Li2InAlSeS3 (Cm)

Li2InAlSeS3 was built from Li2InAlSe4 (I-42m) by replacing 75% of the Se by S in an ordered pattern.

HSE06: hybrid DFT, gave the structure
r2SCAN: meta-GGA DFT, relaxed for itself
PET-MAD-S 1.6: machine-learned potential, relaxed for itself
r2SCAN+D3(BJ)-ATM: meta-GGA DFT, relaxed for itself

Computing times, on virtual CPUs of a shared Intel Xeon server
Method | k-points | One run
HSE06 | 3×3×3 | 2.8 min on 1 CPU
r2SCAN | 7×7×7 | 4.6 min on 2 CPUs
r2SCAN+D3(BJ)-ATM | 7×7×7 | 2.8 min on 1 CPU
PET-MAD-S 1.6 | n/a | under 1 s on 1 CPU
One run is the wall time to compute the 8-atom cell from scratch, at fixed geometry with those k-points, plus any analysis of its bands, orbitals and charges, which differs between methods. Semilocal runs correct the energies, forces and stresses of HSE06 for a coarse k-mesh, and a single run's time leaves them out.

The formation energy's elemental references include the S8 molecule. The HSE06 k-mesh is coarse, which can put its gap about 0.05 eV off.

The crystal is monoclinic (Cm). Its primitive cell in extended XYZ format, in Å:
8
Lattice="-2.7442 2.7442 5.7998 2.7701 -2.7701 5.8242 2.7107 2.7366 -5.812" pbc="T T T"
Li 2.666 -0.081 2.867
Li 0.048 2.814 2.855
Al 0.045 -0.045 5.859
S 1.298 -1.298 4.455
S 1.453 1.449 1.428
S 1.287 1.258 7.24
Se -1.266 1.266 4.342
In 2.751 -2.751 5.839

Li has 3 S at 2.42 to 2.43 and 1 Se at 2.52 Å; Al has 3 S at 2.26 to 2.27 and 1 Se at 2.40 Å; In has 3 S at 2.48 to 2.49 and 1 Se at 2.58 Å.

Property | HSE06 | r2SCAN | PET-MAD-S 1.6 | r2SCAN+D3(BJ)-ATM
Band gap (eV) | 2.99 | 2.40 | n/a | 2.46
Formation energy (eV/atom) | −1.210 | −1.271 | −1.280 | −1.302
Volume per atom (Å³) | 21.82 | 21.84 | 21.87 | 21.49
Bulk modulus (GPa) | n/a | n/a | 45 | n/a
Harmonic-mean electron mass (m_e) | n/a | 0.282 | n/a | 0.283

In HSE06 the gap is indirect.

At 0 K, HSE06 finds no imaginary vibration at the zone centre. Its HSE06 energy of mixing from Li2InAlSe4 and Li2InAlS4 in the I-42m structure is +3 meV/atom.